Relaxed structures: YAlO3

The crystal structure of YAlO3 was changed from Imma to P63/mmc or R-3c. The composition was held, and the atoms and the lattice relaxed within each structure's symmetry.

YAlO3 (Imma), relaxed in LDA (CP2K):
{"group": "Imma", "cell": {"a": 5.131, "b": 7.321, "c": 5.19}, "sites": [["Al", "4b", 0, 0, 0.5], ["O", "4e", 0, 0.25, 0.5893], ["O", "8g", 0.25, 0.0495, 0.25], ["Y", "4e", 0, 0.25, 0.0132]]}

YAlO3 (P63/mmc), unstable to distortion according to a learned potential, relaxed in PBEsol (VASP):
{"group": "P6_3/mmc", "cell": {"a": 3.444, "c": 11.361}, "sites": [["Al", "2c", "1/3", "2/3", 0.25], ["O", "2b", 0, 0, 0.25], ["O", "4f", "1/3", "2/3", 0.0908], ["Y", "2a", 0, 0, 0]]}

YAlO3 (P63/mmc), unstable to distortion according to a learned potential, relaxed in LDA (CP2K):
{"group": "P6_3/mmc", "cell": {"a": 3.426, "c": 11.165}, "sites": [["Al", "2c", "1/3", "2/3", 0.25], ["O", "2b", 0, 0, 0.25], ["O", "4f", "1/3", "2/3", 0.0903], ["Y", "2a", 0, 0, 0]]}

YAlO3 (R-3c), relaxed in PBEsol (VASP):
{"group": "R-3c", "cell": {"a": 5.257, "c": 12.597}, "sites": [["Al", "6b", 0, 0, 0], ["O", "18e", 0, 0.4242, 0.75], ["Y", "6a", 0, 0, 0.25]]}
